Relaxed structures from a DFT study of Ge on C's site in SiC (F-43m)

They can include metastable forms and reference structures, such as a clean host or a free molecule. Learned potentials proposed many of the starting structures, and made any amorphous part.

A periodic cell (C35GeSi36, charge +3, net moment 3 μB), relaxed in HSE06:
72
Lattice="0 -4.3567 8.7134 8.7134 0 4.3567 -4.3567 8.7134 0" pbc="T T T"
Ge 1.088 1.083 1.088
C -1.124 3.31 1.078
Si -2.225 4.397 2.194
Si 0.036 6.491 2.185
Si 2.406 -0.221 2.406
Si -0.225 2.411 2.403
C 1.078 -1.123 3.306
C -1.118 1.087 3.305
C 3.309 1.101 3.306
C 1.105 3.309 3.301
C -1.09 5.445 3.275
C 3.267 5.44 3.265
C 1.09 7.617 3.265
Si 2.15 6.491 4.342
Si 0.002 0.007 4.384
Si 4.404 -0.005 4.394
Si 2.185 2.188 4.378
Si 6.513 2.183 4.357
Si -0.012 4.383 4.4
Si 4.353 4.351 4.354
Si -2.171 6.499 4.403
C 3.275 -1.087 5.448
C 1.083 1.11 5.436
C 3.272 3.271 5.448
C 5.428 5.456 5.441
C 5.459 1.1 5.462
C -1.093 3.271 5.453
C -3.276 5.432 5.458
C 1.1 5.44 5.453
C 3.23 7.594 5.454
Si -0.005 -2.179 6.511
Si 2.194 0.048 6.496
Si 6.523 0.008 6.539
Si -0.003 2.185 6.542
Si 4.358 2.192 6.537
Si -2.187 4.352 6.523
Si 2.187 4.351 6.542
Si 0.044 6.549 6.509
Si 4.349 6.517 6.537
C 1.076 -1.05 7.584
C 5.453 -1.084 7.622
C -1.091 1.092 7.622
C 3.274 1.093 7.619
C -3.265 3.229 7.592
C 1.09 3.266 7.62
C 5.443 3.274 7.631
C -1.06 5.439 7.588
C 3.265 5.447 7.627
Si 2.401 -1.948 8.485
Si 6.541 -2.173 8.708
Si 0.001 0.026 8.71
Si 4.394 0.034 8.694
Si -2.184 2.153 8.714
Si 2.179 2.179 8.701
Si 0.02 4.355 8.705
Si 4.344 4.357 8.714
Si 6.499 2.199 8.754
C 5.435 -3.261 9.783
C 3.307 -1.055 9.813
C 7.622 -1.086 9.801
C 1.104 1.078 9.793
C 5.451 1.084 9.811
C -1.055 3.23 9.79
C 3.261 3.261 9.798
Si 2.139 4.345 10.845
Si 4.385 -2.178 10.889
Si 2.182 0.012 10.884
Si 6.541 -0.004 10.899
Si 4.335 2.138 10.853
C 7.58 -3.256 11.94
C 5.446 -1.087 11.981
Si 4.127 4.136 12.841

A periodic cell (C35GeSi36, charge +2, net moment 2 μB), relaxed in HSE06:
72
Lattice="0 -4.3567 8.7134 8.7134 0 4.3567 -4.3567 8.7134 0" pbc="T T T"
Ge 1.094 1.135 1.088
C -1.134 3.314 1.089
Si -2.219 4.392 2.19
Si 0.034 6.493 2.182
Si 2.388 -0.211 2.39
Si -0.216 2.344 2.389
C 1.077 -1.121 3.308
C -1.158 1.088 3.342
C 3.305 1.103 3.3
C 1.095 3.31 3.304
C -1.092 5.448 3.275
C 3.265 5.441 3.263
C 1.091 7.62 3.263
Si 2.156 6.495 4.34
Si -0.009 0.01 4.382
Si 4.399 -0.003 4.39
Si 2.179 2.192 4.371
Si 6.518 2.188 4.364
Si -0.008 4.378 4.392
Si 4.353 4.355 4.355
Si -2.171 6.504 4.401
C 3.278 -1.084 5.443
C 1.085 1.11 5.431
C 3.273 3.271 5.446
C 1.109 5.443 5.439
C 5.426 5.46 5.444
C 5.458 1.1 5.461
C -1.094 3.27 5.451
C -3.275 5.433 5.46
C 3.227 7.596 5.456
Si 0.001 -2.173 6.52
Si 2.189 0.042 6.5
Si 6.523 0.012 6.55
Si -0.002 2.183 6.538
Si 4.359 2.192 6.539
Si -2.174 4.357 6.526
Si 2.187 4.353 6.537
Si 0.05 6.541 6.5
Si 4.347 6.522 6.538
C 5.45 -1.084 7.62
C 1.089 -1.045 7.573
C -1.088 1.088 7.624
C 3.276 1.094 7.616
C -3.263 3.234 7.595
C 1.093 3.263 7.619
C 5.439 3.277 7.635
C -1.02 5.441 7.55
C 3.263 5.448 7.628
Si 2.39 -2.013 8.5
Si 6.537 -2.171 8.709
Si 0.005 0.009 8.712
Si 4.389 0.031 8.7
Si -2.182 2.155 8.715
Si 2.181 2.176 8.701
Si 0.018 4.358 8.695
Si 4.346 4.359 8.716
Si 6.493 2.191 8.76
C 5.435 -3.261 9.784
C 7.619 -1.089 9.806
C 3.318 -1.049 9.801
C 1.105 1.075 9.793
C 5.44 1.088 9.822
C -1.053 3.231 9.79
C 3.26 3.264 9.8
Si 2.142 4.349 10.849
Si 4.378 -2.172 10.884
Si 2.181 -0.002 10.88
Si 6.536 -0.002 10.899
Si 4.334 2.143 10.862
C 7.583 -3.254 11.945
C 5.445 -1.087 11.983
Si 4.144 4.153 12.866

A periodic cell (C35GeSi36), relaxed in HSE06:
72
Lattice="0 -4.3567 8.7134 8.7134 0 4.3567 -4.3567 8.7134 0" pbc="T T T"
Ge 1.09 1.089 1.089
C -1.146 3.332 1.09
Si -2.214 4.396 2.185
Si 0.03 6.494 2.178
Si 2.342 -0.163 2.343
Si -0.158 2.347 2.339
C 1.088 -1.144 3.331
C -1.138 1.098 3.327
C 3.33 1.09 3.323
C 1.092 3.329 3.319
C -1.091 5.444 3.282
C 3.264 5.439 3.263
C 1.091 7.611 3.265
Si 0 0.007 4.366
Si 4.399 0.002 4.386
Si 2.185 2.192 4.356
Si 6.53 2.187 4.358
Si -0.003 4.38 4.394
Si 4.355 4.363 4.355
Si -2.178 6.507 4.399
Si 2.159 6.5 4.354
C 3.281 -1.086 5.448
C 1.091 1.113 5.424
C 3.275 3.274 5.448
C 5.423 5.468 5.448
C 3.209 7.573 5.447
C 5.47 1.097 5.465
C -1.094 3.272 5.454
C -3.274 5.426 5.47
C 1.093 5.442 5.452
Si -0.006 -2.178 6.529
Si 2.185 0.038 6.497
Si 6.542 0.008 6.544
Si -0.002 2.183 6.531
Si 4.366 2.191 6.536
Si -2.185 4.349 6.542
Si 2.181 4.356 6.539
Si 0.036 6.538 6.515
Si 4.345 6.538 6.542
C 5.454 -1.083 7.621
C 1.09 -1.03 7.56
C -1.09 1.091 7.618
C 3.278 1.097 7.612
C -3.276 3.206 7.574
C 1.09 3.261 7.619
C 5.44 3.28 7.634
C -1.041 5.445 7.567
C 3.262 5.445 7.632
Si 2.338 -2.014 8.549
Si 6.531 -2.174 8.711
Si 0.001 0.008 8.707
Si 4.391 0.028 8.703
Si -2.184 2.171 8.713
Si 2.179 2.171 8.703
Si 6.51 2.189 8.746
Si -0.002 4.352 8.702
Si 4.347 4.357 8.722
C 5.423 -3.268 9.78
C 7.619 -1.088 9.801
C 3.329 -1.036 9.796
C 1.109 1.066 9.795
C 5.446 1.09 9.801
C -1.035 3.205 9.802
C 3.255 3.258 9.796
Si 4.365 -2.176 10.886
Si 2.188 -0.004 10.886
Si 6.535 0.003 10.891
Si 4.346 2.146 10.866
Si 2.14 4.353 10.855
C 7.56 -3.268 11.922
C 5.445 -1.083 11.981
Si 4.191 4.198 12.909

A periodic cell (C35GeSi36, charge +1, net moment 1 μB), relaxed in HSE06:
72
Lattice="0 -4.3567 8.7134 8.7134 0 4.3567 -4.3567 8.7134 0" pbc="T T T"
Ge 1.118 1.111 1.123
C -1.156 3.339 1.086
Si -2.221 4.403 2.188
Si 0.039 6.488 2.18
Si 2.351 -0.201 2.348
Si -0.207 2.349 2.337
C 1.088 -1.147 3.333
C -1.149 1.098 3.332
C 3.32 1.086 3.312
C 1.093 3.312 3.302
C -1.089 5.445 3.28
C 3.268 5.441 3.264
C 1.1 7.615 3.267
Si 2.162 6.5 4.345
Si -0.001 0.009 4.368
Si 4.397 -0.001 4.386
Si 2.183 2.186 4.355
Si 6.518 2.197 4.362
Si -0.005 4.377 4.387
Si 4.355 4.359 4.357
Si -2.175 6.505 4.402
C 3.283 -1.086 5.447
C 1.089 1.115 5.422
C 3.273 3.272 5.443
C 1.11 5.445 5.443
C 5.422 5.469 5.447
C 5.464 1.101 5.46
C -1.094 3.272 5.455
C -3.274 5.431 5.469
C 3.234 7.604 5.459
Si 0.001 -2.166 6.519
Si 2.187 0.046 6.491
Si 6.528 0.019 6.549
Si 0 2.184 6.532
Si 4.363 2.192 6.535
Si -2.177 4.361 6.532
Si 2.187 4.353 6.538
Si 0.044 6.541 6.507
Si 4.353 6.532 6.549
C 5.454 -1.082 7.621
C 1.09 -1.023 7.552
C -1.091 1.093 7.617
C 3.277 1.099 7.613
C -3.265 3.238 7.604
C 1.093 3.263 7.618
C 5.436 3.282 7.633
C -1.027 5.444 7.56
C 3.261 5.448 7.629
Si 2.344 -2.011 8.503
Si 6.534 -2.173 8.711
Si 0.001 0.013 8.706
Si 4.385 0.029 8.7
Si -2.174 2.163 8.722
Si 2.181 2.173 8.703
Si 0.008 4.349 8.704
Si 4.348 4.362 8.721
Si 6.501 2.196 8.751
C 5.432 -3.265 9.785
C 7.617 -1.085 9.8
C 3.319 -1.05 9.798
C 1.113 1.066 9.793
C 5.44 1.095 9.815
C -1.025 3.197 9.801
C 3.258 3.265 9.8
Si 4.365 -2.182 10.886
Si 2.184 -0.007 10.878
Si 6.534 0.002 10.894
Si 4.337 2.149 10.866
Si 2.143 4.351 10.855
C 7.582 -3.252 11.944
C 5.441 -1.083 11.977
Si 4.161 4.182 12.885

A periodic cell (C35GeSi36, charge +4), relaxed in HSE06:
72
Lattice="0 -4.3567 8.7134 8.7134 0 4.3567 -4.3567 8.7134 0" pbc="T T T"
Ge 1.125 1.184 1.07
C -1.105 3.284 1.079
Si -2.22 4.384 2.198
Si 0.037 6.493 2.19
Si -0.266 2.34 2.436
Si 2.422 -0.265 2.458
C 1.063 -1.112 3.301
C 3.278 1.119 3.274
C 1.107 3.284 3.274
C -1.091 5.448 3.268
C 3.267 5.443 3.265
C 1.091 7.628 3.261
C -1.171 1.074 3.351
Si 2.15 6.484 4.327
Si -0.016 0.008 4.401
Si 4.401 -0.01 4.393
Si 2.178 2.19 4.387
Si 6.505 2.187 4.364
Si 4.351 4.345 4.355
Si -0.014 4.371 4.388
Si -2.163 6.494 4.412
C 3.277 -1.081 5.437
C 1.077 1.112 5.434
C -1.094 3.268 5.449
C 3.271 3.27 5.446
C 1.121 5.438 5.428
C 5.432 5.447 5.441
C 5.449 1.104 5.456
C -3.276 5.435 5.457
C 3.239 7.607 5.469
Si 0.008 -2.168 6.513
Si 2.194 0.049 6.497
Si -0.003 2.184 6.545
Si 4.353 2.194 6.54
Si 2.191 4.349 6.539
Si -2.163 4.366 6.516
Si 0.064 6.541 6.488
Si 4.349 6.502 6.541
Si 6.505 0.009 6.552
C -1.003 5.443 7.536
C 5.446 -1.085 7.62
C 1.088 -1.043 7.572
C -1.09 1.09 7.628
C 3.276 1.096 7.617
C -3.249 3.274 7.63
C 1.093 3.267 7.62
C 5.443 3.272 7.634
C 3.263 5.446 7.628
Si 2.423 -1.999 8.46
Si 6.543 -2.168 8.707
Si 0.011 0.014 8.707
Si 4.389 0.037 8.695
Si -2.183 2.142 8.72
Si 2.183 2.18 8.695
Si 0.032 4.367 8.69
Si 4.346 4.359 8.711
Si 6.48 2.192 8.772
C 5.444 -3.254 9.788
C 7.617 -1.091 9.811
C 3.314 -1.047 9.804
C 1.097 1.089 9.789
C 5.436 1.09 9.841
C -1.085 3.27 9.779
C 3.264 3.269 9.802
Si 2.142 4.345 10.84
Si 4.388 -2.165 10.878
Si 2.179 0.004 10.869
Si 6.537 -0.007 10.907
Si 4.318 2.138 10.854
C 7.608 -3.24 11.97
C 5.444 -1.089 11.986
Si 4.081 4.101 12.827

A periodic cell (C35GeSi36, charge +3, net moment 3 μB), relaxed in DD-RSH-CAM:
72
Lattice="0 -4.3567 8.7134 8.7134 0 4.3567 -4.3567 8.7134 0" pbc="T T T"
Ge 1.088 1.084 1.088
C -1.125 3.311 1.077
Si -2.225 4.398 2.194
Si 0.037 6.491 2.184
Si 2.408 -0.223 2.408
Si -0.227 2.414 2.405
C 1.078 -1.124 3.307
C -1.119 1.087 3.306
C 3.31 1.102 3.307
C 1.106 3.31 3.302
C -1.09 5.445 3.275
C 3.267 5.44 3.265
C 1.09 7.617 3.265
Si 2.149 6.49 4.342
Si 0.002 0.007 4.385
Si 4.404 -0.005 4.394
Si 2.185 2.188 4.378
Si 6.513 2.182 4.358
Si -0.012 4.383 4.4
Si 4.353 4.351 4.354
Si -2.171 6.499 4.403
C 3.275 -1.087 5.448
C 1.083 1.111 5.436
C 3.272 3.271 5.448
C 5.427 5.456 5.441
C 5.46 1.1 5.463
C -1.093 3.271 5.453
C -3.277 5.431 5.458
C 1.1 5.44 5.453
C 3.229 7.593 5.454
Si -0.005 -2.179 6.511
Si 2.194 0.049 6.495
Si 6.523 0.009 6.539
Si -0.003 2.185 6.541
Si 4.359 2.192 6.537
Si -2.187 4.352 6.523
Si 2.187 4.351 6.542
Si 0.045 6.549 6.509
Si 4.349 6.517 6.537
C 5.452 -1.084 7.622
C 1.075 -1.049 7.583
C -1.091 1.092 7.622
C 3.274 1.093 7.619
C -3.265 3.228 7.591
C 1.09 3.266 7.62
C 5.443 3.274 7.632
C -1.059 5.438 7.587
C 3.265 5.447 7.627
Si 2.404 -1.945 8.483
Si 6.541 -2.173 8.708
Si 0.001 0.026 8.71
Si 4.395 0.035 8.694
Si -2.184 2.153 8.714
Si 2.179 2.179 8.701
Si 0.02 4.355 8.705
Si 4.344 4.357 8.714
Si 6.499 2.199 8.755
C 5.435 -3.261 9.782
C 3.308 -1.055 9.814
C 7.621 -1.087 9.801
C 1.105 1.078 9.793
C 5.451 1.084 9.812
C -1.054 3.229 9.789
C 3.261 3.261 9.798
Si 2.138 4.345 10.844
Si 4.385 -2.178 10.889
Si 2.182 0.012 10.883
Si 6.541 -0.004 10.899
Si 4.335 2.137 10.853
C 7.579 -3.255 11.939
C 5.446 -1.087 11.982
Si 4.124 4.134 12.839

A periodic cell (C35GeSi36, charge +2, net moment 2 μB), relaxed in DD-RSH-CAM:
72
Lattice="0 -4.3567 8.7134 8.7134 0 4.3567 -4.3567 8.7134 0" pbc="T T T"
Ge 1.094 1.134 1.088
C -1.136 3.315 1.088
Si -2.22 4.393 2.19
Si 0.035 6.492 2.182
Si 2.392 -0.214 2.392
Si -0.219 2.347 2.392
C 1.077 -1.121 3.309
C -1.159 1.088 3.344
C 3.307 1.103 3.301
C 1.095 3.312 3.305
C -1.092 5.448 3.275
C 3.265 5.441 3.263
C 1.091 7.62 3.263
Si 2.156 6.494 4.34
Si -0.009 0.011 4.383
Si 4.4 -0.003 4.391
Si 2.179 2.192 4.371
Si 6.517 2.188 4.364
Si -0.008 4.379 4.392
Si 4.353 4.355 4.355
Si -2.171 6.503 4.401
C 3.278 -1.084 5.443
C 1.085 1.111 5.431
C 3.273 3.271 5.447
C 1.109 5.443 5.44
C 5.425 5.46 5.444
C 5.459 1.1 5.462
C -1.094 3.27 5.451
C -3.275 5.433 5.461
C 3.226 7.595 5.457
Si 0.001 -2.173 6.52
Si 2.189 0.042 6.499
Si -0.002 2.184 6.538
Si 4.359 2.192 6.539
Si -2.174 4.357 6.526
Si 2.187 4.353 6.537
Si 0.051 6.541 6.5
Si 4.347 6.522 6.538
Si 6.523 0.012 6.55
C -1.02 5.441 7.549
C 5.45 -1.085 7.62
C 1.088 -1.044 7.572
C -1.088 1.088 7.624
C 3.276 1.094 7.616
C -3.263 3.233 7.595
C 1.093 3.263 7.618
C 5.44 3.277 7.635
C 3.263 5.448 7.628
Si 2.393 -2.011 8.498
Si 6.537 -2.171 8.709
Si 0.005 0.009 8.712
Si 4.39 0.032 8.7
Si -2.183 2.155 8.715
Si 2.181 2.176 8.7
Si 0.018 4.358 8.694
Si 4.346 4.359 8.716
Si 6.492 2.191 8.761
C 5.434 -3.261 9.783
C 7.619 -1.089 9.806
C 3.319 -1.048 9.802
C 1.105 1.074 9.793
C 5.44 1.088 9.822
C -1.052 3.23 9.789
C 3.259 3.264 9.8
Si 2.142 4.349 10.848
Si 4.379 -2.172 10.883
Si 2.182 -0.002 10.88
Si 6.536 -0.001 10.899
Si 4.334 2.142 10.861
C 7.582 -3.254 11.945
C 5.445 -1.087 11.983
Si 4.141 4.15 12.864

A periodic cell (C35GeSi36), relaxed in DD-RSH-CAM:
72
Lattice="0 -4.3567 8.7134 8.7134 0 4.3567 -4.3567 8.7134 0" pbc="T T T"
Ge 1.09 1.089 1.089
C -1.146 3.332 1.09
Si -2.214 4.396 2.185
Si 0.03 6.494 2.178
Si 2.342 -0.163 2.343
Si -0.158 2.347 2.339
C 1.088 -1.144 3.331
C -1.138 1.098 3.327
C 3.33 1.09 3.323
C 1.092 3.329 3.319
C -1.091 5.444 3.282
C 3.264 5.439 3.263
C 1.091 7.611 3.265
Si 0 0.007 4.366
Si 4.399 0.002 4.386
Si 2.185 2.192 4.356
Si 6.53 2.187 4.358
Si -0.003 4.38 4.394
Si 4.355 4.363 4.355
Si -2.178 6.507 4.399
Si 2.159 6.5 4.354
C 3.281 -1.086 5.448
C 1.091 1.113 5.424
C 3.275 3.274 5.448
C 5.423 5.468 5.448
C 3.209 7.573 5.447
C 5.47 1.097 5.465
C -1.094 3.272 5.454
C -3.274 5.426 5.47
C 1.093 5.442 5.452
Si -0.006 -2.178 6.529
Si 2.185 0.038 6.497
Si 6.542 0.008 6.544
Si -0.002 2.183 6.531
Si 4.366 2.191 6.536
Si -2.185 4.349 6.542
Si 2.181 4.356 6.539
Si 0.036 6.538 6.515
Si 4.345 6.538 6.542
C 5.454 -1.083 7.621
C 1.09 -1.03 7.56
C -1.09 1.091 7.618
C 3.278 1.097 7.612
C -3.276 3.206 7.574
C 1.09 3.261 7.619
C 5.44 3.28 7.634
C -1.041 5.445 7.567
C 3.262 5.445 7.632
Si 2.338 -2.014 8.549
Si 6.531 -2.174 8.711
Si 0.001 0.008 8.707
Si 4.391 0.028 8.703
Si -2.184 2.171 8.713
Si 2.179 2.171 8.703
Si 6.51 2.189 8.746
Si -0.002 4.352 8.702
Si 4.347 4.357 8.722
C 5.423 -3.268 9.78
C 7.619 -1.088 9.801
C 3.329 -1.036 9.796
C 1.109 1.066 9.795
C 5.446 1.09 9.801
C -1.035 3.205 9.802
C 3.255 3.258 9.796
Si 4.365 -2.176 10.886
Si 2.188 -0.004 10.886
Si 6.535 0.003 10.891
Si 4.346 2.146 10.866
Si 2.14 4.353 10.855
C 7.56 -3.268 11.922
C 5.445 -1.083 11.981
Si 4.191 4.198 12.909

A periodic cell (C35GeSi36, charge +1, net moment 1 μB), relaxed in DD-RSH-CAM:
72
Lattice="0 -4.3567 8.7134 8.7134 0 4.3567 -4.3567 8.7134 0" pbc="T T T"
Ge 1.119 1.111 1.123
C -1.157 3.341 1.085
Si -2.221 4.403 2.188
Si 0.039 6.487 2.18
Si -0.21 2.351 2.339
Si 2.354 -0.203 2.35
C 1.088 -1.148 3.334
C -1.15 1.098 3.334
C 3.322 1.087 3.314
C 1.094 3.312 3.302
C -1.089 5.445 3.28
C 3.268 5.441 3.264
C 1.099 7.615 3.267
Si 2.162 6.5 4.344
Si 0 0.009 4.369
Si 4.398 -0.001 4.386
Si 2.184 2.186 4.355
Si 6.517 2.197 4.363
Si -0.005 4.378 4.387
Si 4.355 4.359 4.357
Si -2.175 6.505 4.403
C 3.283 -1.086 5.447
C 1.09 1.116 5.422
C 3.273 3.272 5.443
C 1.11 5.445 5.443
C 5.421 5.47 5.447
C 5.464 1.101 5.461
C -1.094 3.272 5.455
C -3.274 5.43 5.469
C 3.233 7.603 5.459
Si 0.001 -2.167 6.519
Si 2.187 0.047 6.49
Si 6.528 0.019 6.549
Si 0 2.184 6.532
Si 4.363 2.192 6.535
Si -2.177 4.361 6.532
Si 2.187 4.353 6.538
Si 0.044 6.541 6.506
Si 4.352 6.532 6.549
C 5.454 -1.083 7.621
C 1.089 -1.022 7.551
C -1.091 1.093 7.617
C 3.277 1.099 7.613
C -3.264 3.236 7.603
C 1.093 3.263 7.618
C 5.436 3.282 7.633
C -1.026 5.443 7.559
C 3.261 5.448 7.629
Si 2.346 -2.008 8.5
Si 6.534 -2.173 8.711
Si 0.001 0.013 8.706
Si 4.385 0.029 8.7
Si -2.175 2.163 8.722
Si 2.181 2.173 8.702
Si 0.008 4.349 8.704
Si 4.347 4.362 8.721
Si 6.501 2.195 8.751
C 5.431 -3.265 9.784
C 7.617 -1.085 9.8
C 3.32 -1.049 9.798
C 1.113 1.066 9.793
C 5.44 1.095 9.815
C -1.024 3.196 9.801
C 3.258 3.265 9.8
Si 4.366 -2.182 10.886
Si 2.184 -0.007 10.877
Si 6.534 0.003 10.894
Si 4.337 2.149 10.866
Si 2.142 4.351 10.855
C 7.58 -3.251 11.942
C 5.441 -1.083 11.977
Si 4.157 4.18 12.882

A periodic cell (C35GeSi36, charge +4), relaxed in DD-RSH-CAM:
72
Lattice="0 -4.3567 8.7134 8.7134 0 4.3567 -4.3567 8.7134 0" pbc="T T T"
Ge 1.125 1.184 1.07
C -1.106 3.285 1.078
Si -2.221 4.385 2.198
Si 0.038 6.492 2.189
Si -0.269 2.343 2.439
Si 2.427 -0.268 2.461
C 1.062 -1.112 3.301
C 3.279 1.121 3.275
C 1.108 3.286 3.275
C -1.091 5.448 3.268
C 3.267 5.443 3.265
C 1.091 7.628 3.261
C -1.173 1.074 3.352
Si 2.149 6.483 4.327
Si -0.016 0.009 4.401
Si 4.402 -0.01 4.394
Si 2.178 2.19 4.387
Si 6.505 2.187 4.365
Si 4.351 4.345 4.355
Si -0.014 4.371 4.389
Si -2.164 6.493 4.413
C 3.277 -1.081 5.437
C 1.077 1.113 5.434
C -1.094 3.268 5.449
C 3.272 3.27 5.446
C 1.122 5.438 5.428
C 5.431 5.448 5.441
C 5.449 1.104 5.457
C -3.276 5.435 5.457
C 3.238 7.607 5.471
Si 0.008 -2.168 6.512
Si 2.193 0.05 6.497
Si -0.003 2.184 6.544
Si 4.353 2.194 6.54
Si 2.191 4.349 6.539
Si -2.163 4.366 6.516
Si 0.064 6.54 6.488
Si 4.349 6.502 6.541
Si 6.504 0.01 6.552
C -1.002 5.443 7.534
C 5.446 -1.085 7.62
C 1.087 -1.042 7.571
C -1.09 1.09 7.628
C 3.276 1.095 7.617
C -3.247 3.274 7.629
C 1.093 3.266 7.62
C 5.443 3.272 7.634
C 3.263 5.446 7.629
Si 2.426 -1.997 8.458
Si 6.543 -2.168 8.707
Si 0.011 0.014 8.707
Si 4.39 0.037 8.696
Si -2.183 2.142 8.721
Si 2.182 2.18 8.694
Si 0.032 4.367 8.69
Si 4.346 4.359 8.711
Si 6.48 2.192 8.772
C 5.443 -3.254 9.787
C 7.616 -1.091 9.81
C 3.315 -1.046 9.805
C 1.098 1.088 9.788
C 5.436 1.09 9.841
C -1.084 3.269 9.778
C 3.263 3.269 9.802
Si 2.141 4.345 10.839
Si 4.388 -2.166 10.878
Si 2.179 0.004 10.868
Si 6.537 -0.006 10.907
Si 4.318 2.137 10.854
C 7.607 -3.238 11.969
C 5.444 -1.089 11.986
Si 4.078 4.098 12.824
